Relaxed structures: Ti2Nb3N5

The amount of Hf in Ti2Nb3N5 was varied, by putting it in place of one Ti atom in cells of 30 and 20 atoms. In each cell the atoms and the lattice relaxed.

Ti2Nb3N5 (P-6m2), relaxed in rSCAN (GPAW):
{"group": "P-6m2", "cell": {"a": 2.927, "c": 13.951}, "sites": [["N", "1d", "1/3", "2/3", 0.5], ["N", "2h", "1/3", "2/3", 0.1023], ["N", "2h", "1/3", "2/3", 0.3056], ["Nb", "1e", "2/3", "1/3", 0], ["Nb", "2i", "2/3", "1/3", 0.2057], ["Ti", "2i", "2/3", "1/3", 0.4048]]}

Hf substituting for Ti in Ti2Nb3N5 (P-6m2), 16.7% Hf, relaxed in LDA (VASP):
{"group": "P31m", "cell": {"a": 5.037, "c": 13.898}, "sites": [["Hf", "1a", 0, 0, 0.595], ["N", "3c", 0, 0.3327, 0.3046], ["N", "3c", 0, 0.3335, 0.1024], ["N", "3c", 0, 0.3341, 0.8989], ["N", "3c", 0, 0.337, 0.6966], ["N", "3c", 0, 0.3405, 0.4975], ["Nb", "1a", 0, 0, 0.0006], ["Nb", "1a", 0, 0, 0.2051], ["Nb", "1a", 0, 0, 0.7969], ["Nb", "2b", "1/3", "2/3", 0.0007], ["Nb", "2b", "1/3", "2/3", 0.2056], ["Nb", "2b", "1/3", "2/3", 0.7955], ["Ti", "1a", 0, 0, 0.4003], ["Ti", "2b", "1/3", "2/3", 0.4041], ["Ti", "2b", "1/3", "2/3", 0.5952]]}

Hf substituting for Ti in Ti2Nb3N5 (P-6m2), 25% Hf, relaxed in LDA (VASP):
20
Lattice="2.9139 0 0 -1.4569 2.5235 0 0 0 27.8589" pbc="T T T"
N 0 1.682 1.336
Nb 1.457 0.841 2.764
N 0 1.682 4.146
Hf 1.457 0.841 5.637
N 0 1.682 7.084
Ti 1.457 0.841 8.397
N 0 1.682 9.761
Nb 1.457 0.841 11.137
N 0 1.682 12.568
Nb 1.457 0.841 13.982
N 0 1.682 15.395
Nb 1.457 0.841 16.826
N 0 1.682 18.203
Ti 1.457 0.841 19.57
N 0 1.682 20.881
Ti 1.457 0.841 22.192
N 0 1.682 23.558
Nb 1.457 0.841 24.936
N 0 1.682 26.367
Nb 1.457 0.841 27.78

Hf substituting for Ti in Ti2Nb3N5 (P-6m2), 25% Hf, relaxed in rSCAN (GPAW):
20
Lattice="2.9443 0 0 -1.4722 2.5499 0 0 0 28.125" pbc="T T T"
N 0 1.7 1.344
Nb 1.472 0.85 2.784
N 0 1.7 4.176
Hf 1.472 0.85 5.686
N 0 1.7 7.155
Ti 1.472 0.85 8.48
N 0 1.7 9.863
Nb 1.472 0.85 11.25
N 0 1.7 12.691
Nb 1.472 0.85 14.116
N 0 1.7 15.539
Nb 1.472 0.85 16.981
N 0 1.7 18.369
Ti 1.472 0.85 19.754
N 0 1.7 21.08
Ti 1.472 0.85 22.406
N 0 1.7 23.791
Nb 1.472 0.85 25.18
N 0 1.7 26.621
Nb 1.472 0.85 28.045
